Relaxed structures: Al2O3

In Al2O3, one Al atom in 16 was replaced by Zn, Zr or Pb. All runs used one cell of 40 atoms, in which the atoms and the lattice relaxed.

Al2O3 (Pbcn), relaxed in r2SCAN+rVV10:
{"group": "Pbcn", "cell": {"a": 7.007, "b": 4.791, "c": 4.931}, "sites": [["Al", "8d", 0.1094, 0.2478, 0.0312], ["O", "4c", 0, 0.0501, 0.75], ["O", "8d", 0.1541, 0.3929, 0.3979]]}
